Crystal record: Cr2Ti3Hf2N7 (R3m)

The starting structure is that of TiN (Fm-3m), with 2/7 of the Ti replaced by Hf and 2/7 of the Ti replaced by Cr in one ordered arrangement.

We optimised the atoms and lattice with plane-wave r2SCAN in our DFT code, keeping the symmetry. For comparison we relaxed it with PBEsol (our DFT code) and the machine-learned potential PET-OMat-S.

Computing times, on virtual CPUs of a shared Intel Xeon server
Method | k-points | One run
r2SCAN (our DFT code) | 11×11×11 | 8.1 min on 16 CPUs
r2SCAN (VASP) | 11×11×11 | not given
PBEsol (our DFT code) | 11×11×11 | 3.2 min on 12 CPUs
r2SCAN+rVV10 (our DFT code) | 11×11×11 | 1.8 min on 16 CPUs
PET-OMat-S | n/a | under 1 s on 1 CPU
One run is the wall time to compute the 14-atom cell from scratch, at fixed geometry with those k-points, plus any analysis of its bands, orbitals and charges, which differs between methods.

r2SCAN tends to overstate a metal's moments. The density of states is a broadened average over interpolated bands, and can be 20% or more from the value at the Fermi level itself. Bulk Cr2Ti3Hf2N7 was computed with parallel spins. At its relaxed geometry under PBEsol, the lower of two antiparallel starts ends within 15 meV per magnetic atom, so the true order is left open.

The crystal is trigonal (R3m). Its primitive cell in fractional coordinates:
a, b, c = 3.061, 3.061, 17.24 Å; α, β, γ = 95.09°, 90°, 60°
N 0.641 0.718 0.077
N 0.9276 0.1447 0.2171
N 0.2167 0.5666 0.3499
N 0.5034 0.9931 0.4897
N 0.7894 0.4212 0.6318
N 0.0703 0.8594 0.789
N 0.352 0.2959 0.9439
Ti 0.2841 0.4318 0.1477
Ti 0.8595 0.2811 0.4216
Ti 0.1469 0.7062 0.5593
Cr 0.9953 0.0093 0.014
Cr 0.5724 0.8552 0.2828
Hf 0.4301 0.1398 0.7097
Hf 0.7111 0.5777 0.8666

At 0 K, PET-OMat-S finds no imaginary vibration in a supercell of 56 atoms.

Property | r2SCAN | PBEsol | PET-OMat-S
Formation energy (eV/atom) | −1.570 | −1.485 | −1.390
Spin moment per atom (μB) | 0.31 | 0.29 | n/a
Volume per atom (Å³) | 9.94 | 9.65 | 9.95
Bulk modulus (GPa) | n/a | n/a | 244
Density of states within 0.4 eV of E_F (states/eV per atom) | 0.30 | 0.36 | n/a

It has no band gap in r2SCAN, and the states at the Fermi level are mainly Ti d and Hf d.